Relaxed structures: Y5Ge3

In Y5Ge3, one Ge atom in 12 was replaced by Ga or Sb. All runs used one cell of 32 atoms, in which the atoms and the lattice relaxed.

Y5Ge3 (P63/mcm), relaxed in r2SCAN+SOC:
{"group": "P6_3/mcm", "cell": {"a": 8.496, "c": 6.442}, "sites": [["Ge", "6g", 0, 0.3931, 0.75], ["Y", "4d", "1/3", "2/3", 0], ["Y", "6g", 0, 0.243, 0.25]]}

Ga substituting for Ge in Y5Ge3 (P63/mcm), 1 in 12, relaxed in r2SCAN:
{"group": "Amm2", "cell": {"a": 12.937, "b": 14.718, "c": 8.498}, "sites": [["Ga", "2b", 0.5, 0, 0.6026], ["Ge", "2a", 0, 0, 0.6065], ["Ge", "4c", 0.2504, 0, 0.3942], ["Ge", "4d", 0, 0.1966, 0.1967], ["Ge", "4e", 0.5, 0.1971, 0.1964], ["Ge", "8f", 0.2489, 0.1969, 0.8037], ["Y", "2a", 0, 0, 0.2424], ["Y", "2b", 0.5, 0, 0.2411], ["Y", "4c", 0.2499, 0, 0.7581], ["Y", "4d", 0, 0.1215, 0.8786], ["Y", "4e", 0.5, 0.1207, 0.8773], ["Y", "8f", 0.1244, 0.1664, 0.5001], ["Y", "8f", 0.2491, 0.1214, 0.1218], ["Y", "8f", 0.3749, 0.1664, 0.5006]]}

Ga substituting for Ge in Y5Ge3 (P63/mcm), 1 in 12, relaxed in PBEsol:
{"group": "Amm2", "cell": {"a": 12.715, "b": 14.59, "c": 8.424}, "sites": [["Ga", "2a", 0, 0, 0.6019], ["Ge", "2b", 0.5, 0, 0.6055], ["Ge", "4c", 0.2496, 0, 0.3951], ["Ge", "4d", 0, 0.1975, 0.1971], ["Ge", "4e", 0.5, 0.1971, 0.1972], ["Ge", "8f", 0.251, 0.1973, 0.8032], ["Y", "2a", 0, 0, 0.2408], ["Y", "2b", 0.5, 0, 0.2421], ["Y", "4c", 0.2508, 0, 0.7582], ["Y", "4d", 0, 0.1207, 0.8779], ["Y", "4e", 0.5, 0.1214, 0.8787], ["Y", "8f", 0.1253, 0.1667, 0.5005], ["Y", "8f", 0.2509, 0.1213, 0.1216], ["Y", "8f", 0.3754, 0.1665, 0.5]]}

Ga substituting for Ge in Y5Ge3 (P63/mcm), 1 in 12, relaxed in r2SCAN+SOC:
{"group": "Amm2", "cell": {"a": 12.937, "b": 14.717, "c": 8.498}, "sites": [["Ga", "2a", 0, 0, 0.6026], ["Ge", "2b", 0.5, 0, 0.6065], ["Ge", "4c", 0.2496, 0, 0.3942], ["Ge", "4d", 0, 0.197, 0.1964], ["Ge", "4e", 0.5, 0.1966, 0.1967], ["Ge", "8f", 0.2511, 0.1969, 0.8037], ["Y", "2a", 0, 0, 0.2413], ["Y", "2b", 0.5, 0, 0.2425], ["Y", "4c", 0.2501, 0, 0.758], ["Y", "4d", 0, 0.1207, 0.8773], ["Y", "4e", 0.5, 0.1216, 0.8785], ["Y", "8f", 0.1251, 0.1665, 0.5006], ["Y", "8f", 0.2509, 0.1215, 0.1218], ["Y", "8f", 0.3755, 0.1664, 0.5001]]}

Ga substituting for Ge in Y5Ge3 (P63/mcm), 1 in 12, relaxed in HSE06:
{"group": "Amm2", "cell": {"a": 12.914, "b": 14.715, "c": 8.496}, "sites": [["Ga", "2b", 0.5, 0, 0.602], ["Ge", "2a", 0, 0, 0.6059], ["Ge", "4c", 0.2501, 0, 0.3948], ["Ge", "4d", 0, 0.1969, 0.1971], ["Ge", "4e", 0.5, 0.1974, 0.1967], ["Ge", "8f", 0.2488, 0.1973, 0.8034], ["Y", "2a", 0, 0, 0.242], ["Y", "2b", 0.5, 0, 0.2405], ["Y", "4c", 0.2497, 0, 0.7587], ["Y", "4d", 0, 0.1213, 0.8789], ["Y", "4e", 0.5, 0.1204, 0.8776], ["Y", "8f", 0.1242, 0.1664, 0.5002], ["Y", "8f", 0.249, 0.1211, 0.1215], ["Y", "8f", 0.3747, 0.1665, 0.5004]]}

Sb substituting for Ge in Y5Ge3 (P63/mcm), 1 in 12, relaxed in r2SCAN:
{"group": "Amm2", "cell": {"a": 12.861, "b": 14.806, "c": 8.532}, "sites": [["Ge", "2a", 0, 0, 0.6085], ["Ge", "4c", 0.2511, 0, 0.3922], ["Ge", "4d", 0, 0.1961, 0.1961], ["Ge", "4e", 0.5, 0.1967, 0.1979], ["Ge", "8f", 0.2491, 0.1956, 0.8033], ["Sb", "2b", 0.5, 0, 0.6068], ["Y", "2a", 0, 0, 0.2433], ["Y", "2b", 0.5, 0, 0.2367], ["Y", "4c", 0.2484, 0, 0.7568], ["Y", "4d", 0, 0.122, 0.8785], ["Y", "4e", 0.5, 0.1251, 0.8851], ["Y", "8f", 0.1248, 0.1657, 0.5005], ["Y", "8f", 0.2484, 0.1216, 0.122], ["Y", "8f", 0.3732, 0.1716, 0.4971]]}

Sb substituting for Ge in Y5Ge3 (P63/mcm), 1 in 12, relaxed in PBEsol:
{"group": "Amm2", "cell": {"a": 12.645, "b": 14.669, "c": 8.454}, "sites": [["Ge", "2a", 0, 0, 0.6074], ["Ge", "4c", 0.2517, 0, 0.3936], ["Ge", "4d", 0, 0.1968, 0.1966], ["Ge", "4e", 0.5, 0.1972, 0.1986], ["Ge", "8f", 0.2488, 0.1962, 0.8026], ["Sb", "2b", 0.5, 0, 0.6055], ["Y", "2a", 0, 0, 0.2428], ["Y", "2b", 0.5, 0, 0.2364], ["Y", "4c", 0.2486, 0, 0.7573], ["Y", "4d", 0, 0.1218, 0.8787], ["Y", "4e", 0.5, 0.1248, 0.8851], ["Y", "8f", 0.1247, 0.1656, 0.5003], ["Y", "8f", 0.2486, 0.1214, 0.1218], ["Y", "8f", 0.3733, 0.1718, 0.4973]]}

Sb substituting for Ge in Y5Ge3 (P63/mcm), 1 in 12, relaxed in r2SCAN+SOC:
{"group": "Amm2", "cell": {"a": 12.861, "b": 14.804, "c": 8.531}, "sites": [["Ge", "2a", 0, 0, 0.6084], ["Ge", "4c", 0.2511, 0, 0.3922], ["Ge", "4d", 0, 0.1961, 0.1962], ["Ge", "4e", 0.5, 0.1967, 0.1979], ["Ge", "8f", 0.2491, 0.1957, 0.8032], ["Sb", "2b", 0.5, 0, 0.6068], ["Y", "2a", 0, 0, 0.2434], ["Y", "2b", 0.5, 0, 0.2368], ["Y", "4c", 0.2483, 0, 0.7568], ["Y", "4d", 0, 0.122, 0.8784], ["Y", "4e", 0.5, 0.1251, 0.8851], ["Y", "8f", 0.1248, 0.1657, 0.5005], ["Y", "8f", 0.2485, 0.1216, 0.122], ["Y", "8f", 0.3732, 0.1716, 0.4971]]}

Sb substituting for Ge in Y5Ge3 (P63/mcm), 1 in 12, relaxed in HSE06:
{"group": "Amm2", "cell": {"a": 12.837, "b": 14.792, "c": 8.524}, "sites": [["Ge", "2a", 0, 0, 0.6075], ["Ge", "4c", 0.2514, 0, 0.3931], ["Ge", "4d", 0, 0.1966, 0.1966], ["Ge", "4e", 0.5, 0.1971, 0.1981], ["Ge", "8f", 0.2492, 0.1961, 0.8028], ["Sb", "2b", 0.5, 0, 0.606], ["Y", "2a", 0, 0, 0.2426], ["Y", "2b", 0.5, 0, 0.2368], ["Y", "4c", 0.2485, 0, 0.7575], ["Y", "4d", 0, 0.1216, 0.8788], ["Y", "4e", 0.5, 0.1246, 0.8852], ["Y", "8f", 0.1248, 0.1656, 0.5005], ["Y", "8f", 0.2486, 0.1213, 0.1217], ["Y", "8f", 0.3735, 0.1715, 0.4972]]}
